Crystal record: MgBi2O6 (C2/m)

MgBi2O6 was derived from MgV2O6 (C2/m) by replacing V by As, then replacing As by Bi.

How was it computed?
Structure relaxed by r2SCAN in our DFT code. Relaxed separately: the hybrid HSE06 (our DFT code), PBEsol (our DFT code) and the hybrid HISS+SOC (our DFT code).

Computing times, on virtual CPUs of a shared AMD EPYC server
Method | k-points | One run
r2SCAN (our DFT code) | 7×7×4 | 41 s on 1 CPU
PBEsol (our DFT code) | 7×7×4 | 25 s on 1 CPU
r2SCAN+D3(BJ) (our DFT code) | 7×7×4 | 20 s on 1 CPU
rMS-RPBEl (VASP) | 7×7×4 | not given
HSE06 (our DFT code) | 4×4×3 | 51 s on 1 CPU
HISS+SOC (our DFT code) | 4×4×3 | 4.5 min on 2 CPUs
RPA@r2SCAN (VASP) | n/a | not given
One run is the wall time to compute the 9-atom cell from scratch, at fixed geometry with those k-points, plus any analysis of its bands, orbitals and charges, which differs between methods. Semilocal runs correct the energies, forces and stresses of HSE06 (our DFT code) and HISS+SOC (our DFT code) for a coarse k-mesh, and a single run's time leaves them out. The RPA's time for a cell covers about twenty starts of its program, on the primitive cell and several k-meshes, which count as one run.

The cell's proportions changed by 39% as it relaxed. A machine-learned potential finds that this structure, once disturbed, distorts and gains at least 31 meV per atom. HISS is a doubly range-separated hybrid on PBE, with exact exchange only at middle range. The HSE06 k-mesh is coarse, which can put its gap about 0.05 eV off.

Where are the atoms?
The crystal is monoclinic, C2/m (No. 12), with a = 10.489 Å, b = 3.997 Å, c = 6.663 Å, β = 118.3°. Its sites are O 4i (0.0001, 0, 0.303), 4i (0.2907, 0, 0.420), 4i (0.6370, 0, 0.064); Mg 2a (0, 0, 0); Bi 4i (0.1795, 0, 0.643). Mg has 6 O at 2.02 to 2.38 Å; Bi has 6 O at 1.99 to 2.28 Å.

What is known of its stability?
At 0 K, PBEsol finds it unstable against strain. The RPA's numerical error is about 5 meV per atom in a crystal with a clear gap and 15 in one without, or at times three times that, so it doesn't resolve smaller differences. In RPA@r2SCAN (VASP), at the r2SCAN geometry, this crystal's formation energy from the elements is −1.206 eV/atom.

What does the calculation predict?
Property | Method and value
Band gap (eV) | r2SCAN gives 0.43, HSE06 gives 1.55, PBEsol gives 0.03, HISS+SOC gives 2.62
Formation energy (eV/atom) | r2SCAN gives −1.197, HSE06 gives −1.010, PBEsol gives −1.136
Volume per atom (Å³) | r2SCAN gives 13.66, HSE06 gives 13.59, PBEsol gives 13.78, HISS+SOC gives 13.22
Harmonic-mean electron mass (m_e) | r2SCAN gives 0.218, HSE06 gives 0.265, HISS+SOC gives 0.307
Highest TO phonon at Γ (cm⁻¹) | HSE06 gives 714, PBEsol gives 672, HISS+SOC gives 749

In r2SCAN the valence edge is mainly O p; the conduction edge is mainly O p and Bi s.

What has been measured?
A sample of this composition has been made, with a cell that fits P42/mnm (quoted by Rahman et al., 2016).